Relaxed structures: Ca2ScPd4Ge3

The amount of Sb in Ca2ScPd4Ge3 was varied, by putting it in place of one Ge atom (8-fold site) in cells of 50 and 20 atoms. In each cell the atoms and the lattice relaxed.

Ca2ScPd4Ge3 (P-4m2), relaxed in r2SCAN+rVV10 (VASP) (doubtful: the k-mesh, or the interpolation on it, may be too coarse):
{"group": "P-4m2", "cell": {"a": 4.185, "c": 10.935}, "sites": [["Ca", "2g", 0, 0.5, 0.734], ["Ge", "1b", 0.5, 0.5, 0], ["Ge", "2g", 0, 0.5, 0.3728], ["Pd", "1c", 0.5, 0.5, 0.5], ["Pd", "1d", 0, 0, 0.5], ["Pd", "2g", 0, 0.5, 0.1506], ["Sc", "1a", 0, 0, 0]]}

Ca2ScPd4Ge3 (P-4m2), relaxed in HSEsol (our DFT code):
{"group": "P-4m2", "cell": {"a": 4.184, "c": 10.762}, "sites": [["Ca", "2g", 0, 0.5, 0.7335], ["Ge", "1b", 0.5, 0.5, 0], ["Ge", "2g", 0, 0.5, 0.3753], ["Pd", "1c", 0.5, 0.5, 0.5], ["Pd", "1d", 0, 0, 0.5], ["Pd", "2g", 0, 0.5, 0.1504], ["Sc", "1a", 0, 0, 0]]}

Ca2ScPd4Ge3 (P-4m2), relaxed in HSE06 (our DFT code):
{"group": "P-4m2", "cell": {"a": 4.233, "c": 10.847}, "sites": [["Ca", "2g", 0, 0.5, 0.7328], ["Ge", "1b", 0.5, 0.5, 0], ["Ge", "2g", 0, 0.5, 0.3762], ["Pd", "1c", 0.5, 0.5, 0.5], ["Pd", "1d", 0, 0, 0.5], ["Pd", "2g", 0, 0.5, 0.1508], ["Sc", "1a", 0, 0, 0]]}

Sb substituting for Ge (8-fold site) in Ca2ScPd4Ge3 (P-4m2), 6.67% Sb, relaxed in r2SCAN (our DFT code) (doubtful: the k-mesh, or the interpolation on it, may be too coarse):
{"group": "P-4", "cell": {"a": 9.436, "c": 10.927}, "sites": [["Ca", "2g", 0, 0.5, 0.7304], ["Ca", "4h", 0.099, 0.2001, 0.2679], ["Ca", "4h", 0.2983, 0.6011, 0.2681], ["Ge", "2g", 0, 0.5, 0.3757], ["Ge", "4h", 0.0992, 0.2001, 0.6249], ["Ge", "4h", 0.1002, 0.7016, 0.0025], ["Ge", "4h", 0.3009, 0.5992, 0.6259], ["Pd", "1b", 0, 0, 0.5], ["Pd", "1d", 0.5, 0.5, 0.5], ["Pd", "2g", 0, 0.5, 0.1518], ["Pd", "4h", 0.0981, 0.1993, 0.8489], ["Pd", "4h", 0.1015, 0.6997, 0.5], ["Pd", "4h", 0.2, 0.3996, 0.4998], ["Pd", "4h", 0.2916, 0.6047, 0.849], ["Sb", "1c", 0.5, 0.5, 0], ["Sc", "1a", 0, 0, 0], ["Sc", "4h", 0.1926, 0.398, 0.9994]]}

Sb substituting for Ge (8-fold site) in Ca2ScPd4Ge3 (P-4m2), 6.67% Sb, relaxed in PBEsol (our DFT code):
{"group": "P-4", "cell": {"a": 9.337, "c": 10.911}, "sites": [["Ca", "2g", 0, 0.5, 0.7314], ["Ca", "4h", 0.0987, 0.2002, 0.2669], ["Ca", "4h", 0.2985, 0.6011, 0.267], ["Ge", "2g", 0, 0.5, 0.3744], ["Ge", "4h", 0.0991, 0.2002, 0.6262], ["Ge", "4h", 0.1003, 0.7017, 0.003], ["Ge", "4h", 0.3009, 0.5995, 0.6271], ["Pd", "1b", 0, 0, 0.5], ["Pd", "1d", 0.5, 0.5, 0.5], ["Pd", "2g", 0, 0.5, 0.1514], ["Pd", "4h", 0.0976, 0.1997, 0.8494], ["Pd", "4h", 0.1014, 0.6999, 0.4999], ["Pd", "4h", 0.2001, 0.3998, 0.4999], ["Pd", "4h", 0.2917, 0.605, 0.8494], ["Sb", "1c", 0.5, 0.5, 0], ["Sc", "1a", 0, 0, 0], ["Sc", "4h", 0.1929, 0.3984, 0.9993]]}

Sb substituting for Ge (8-fold site) in Ca2ScPd4Ge3 (P-4m2), 6.67% Sb, relaxed in HSEsol (our DFT code):
{"group": "P-4", "cell": {"a": 9.408, "c": 10.745}, "sites": [["Ca", "2g", 0, 0.5, 0.7303], ["Ca", "4h", 0.0991, 0.2002, 0.2677], ["Ca", "4h", 0.2979, 0.6013, 0.2679], ["Ge", "2g", 0, 0.5, 0.3777], ["Ge", "4h", 0.0992, 0.1998, 0.6225], ["Ge", "4h", 0.1003, 0.7016, 0.003], ["Ge", "4h", 0.3013, 0.5983, 0.6238], ["Pd", "1b", 0, 0, 0.5], ["Pd", "1d", 0.5, 0.5, 0.5], ["Pd", "2g", 0, 0.5, 0.1522], ["Pd", "4h", 0.0975, 0.1996, 0.8484], ["Pd", "4h", 0.102, 0.699, 0.5001], ["Pd", "4h", 0.1998, 0.3986, 0.4992], ["Pd", "4h", 0.2921, 0.6044, 0.849], ["Sb", "1c", 0.5, 0.5, 0], ["Sc", "1a", 0, 0, 0], ["Sc", "4h", 0.1927, 0.3979, 0.9993]]}

Sb substituting for Ge (8-fold site) in Ca2ScPd4Ge3 (P-4m2), 6.67% Sb, relaxed in HSE06 (our DFT code):
{"group": "P-4", "cell": {"a": 9.517, "c": 10.826}, "sites": [["Ca", "2g", 0, 0.5, 0.73], ["Ca", "4h", 0.0993, 0.2001, 0.2684], ["Ca", "4h", 0.298, 0.6012, 0.2687], ["Ge", "2g", 0, 0.5, 0.3786], ["Ge", "4h", 0.0993, 0.1997, 0.6217], ["Ge", "4h", 0.1001, 0.7015, 0.0025], ["Ge", "4h", 0.3013, 0.5984, 0.6229], ["Pd", "1b", 0, 0, 0.5], ["Pd", "1d", 0.5, 0.5, 0.5], ["Pd", "2g", 0, 0.5, 0.1527], ["Pd", "4h", 0.098, 0.1994, 0.8478], ["Pd", "4h", 0.1019, 0.699, 0.5002], ["Pd", "4h", 0.1998, 0.3987, 0.4994], ["Pd", "4h", 0.2921, 0.6043, 0.8484], ["Sb", "1c", 0.5, 0.5, 0], ["Sc", "1a", 0, 0, 0], ["Sc", "4h", 0.1928, 0.3977, 0.9994]]}

Sb substituting for Ge (8-fold site) in Ca2ScPd4Ge3 (P-4m2), 16.7% Sb, relaxed in r2SCAN (our DFT code) (doubtful: the k-mesh, or the interpolation on it, may be too coarse):
{"group": "I-42m", "cell": {"a": 5.949, "c": 22.226}, "sites": [["Ca", "8i", 0.2488, 0.2488, 0.635], ["Ge", "2b", 0, 0, 0.5], ["Ge", "8i", 0.2497, 0.2497, 0.813], ["Pd", "4d", 0, 0.5, 0.25], ["Pd", "4e", 0, 0, 0.2497], ["Pd", "8i", 0.2409, 0.2409, 0.4229], ["Sb", "2a", 0, 0, 0], ["Sc", "4c", 0, 0.5, 0]]}

Sb substituting for Ge (8-fold site) in Ca2ScPd4Ge3 (P-4m2), 16.7% Sb, relaxed in PBEsol (our DFT code) (doubtful: the k-mesh, or the interpolation on it, may be too coarse):
{"group": "I-42m", "cell": {"a": 5.897, "c": 22.11}, "sites": [["Ca", "8i", 0.2491, 0.2491, 0.6345], ["Ge", "2b", 0, 0, 0.5], ["Ge", "8i", 0.2499, 0.2499, 0.8133], ["Pd", "4d", 0, 0.5, 0.25], ["Pd", "4e", 0, 0, 0.2497], ["Pd", "8i", 0.2409, 0.2409, 0.4232], ["Sb", "2a", 0, 0, 0], ["Sc", "4c", 0, 0.5, 0]]}

Sb substituting for Ge (8-fold site) in Ca2ScPd4Ge3 (P-4m2), 16.7% Sb, relaxed in r2SCAN+rVV10 (VASP) (doubtful: the k-mesh, or the interpolation on it, may be too coarse):
{"group": "I-42m", "cell": {"a": 5.928, "c": 22.221}, "sites": [["Ca", "8i", 0.2492, 0.2492, 0.6343], ["Ge", "2b", 0, 0, 0.5], ["Ge", "8i", 0.2498, 0.2498, 0.8131], ["Pd", "4d", 0, 0.5, 0.25], ["Pd", "4e", 0, 0, 0.2497], ["Pd", "8i", 0.2409, 0.2409, 0.4227], ["Sb", "2a", 0, 0, 0], ["Sc", "4c", 0, 0.5, 0]]}

Sb substituting for Ge (8-fold site) in Ca2ScPd4Ge3 (P-4m2), 16.7% Sb, relaxed in HSEsol (our DFT code) (doubtful: the k-mesh, or the interpolation on it, may be too coarse):
{"group": "I-42m", "cell": {"a": 5.912, "c": 21.945}, "sites": [["Ca", "8i", 0.2486, 0.2486, 0.6348], ["Ge", "2b", 0, 0, 0.5], ["Ge", "8i", 0.2497, 0.2497, 0.8124], ["Pd", "4d", 0, 0.5, 0.25], ["Pd", "4e", 0, 0, 0.2497], ["Pd", "8i", 0.2418, 0.2418, 0.4229], ["Sb", "2a", 0, 0, 0], ["Sc", "4c", 0, 0.5, 0]]}

Sb substituting for Ge (8-fold site) in Ca2ScPd4Ge3 (P-4m2), 16.7% Sb, relaxed in HSE06 (our DFT code):
{"group": "I-42m", "cell": {"a": 6.083, "c": 21.505}, "sites": [["Ca", "8i", 0.2473, 0.2473, 0.6354], ["Ge", "2b", 0, 0, 0.5], ["Ge", "8i", 0.2494, 0.2494, 0.8098], ["Pd", "4d", 0, 0.5, 0.25], ["Pd", "4e", 0, 0, 0.2496], ["Pd", "8i", 0.2422, 0.2422, 0.4233], ["Sb", "2a", 0, 0, 0], ["Sc", "4c", 0, 0.5, 0]]}
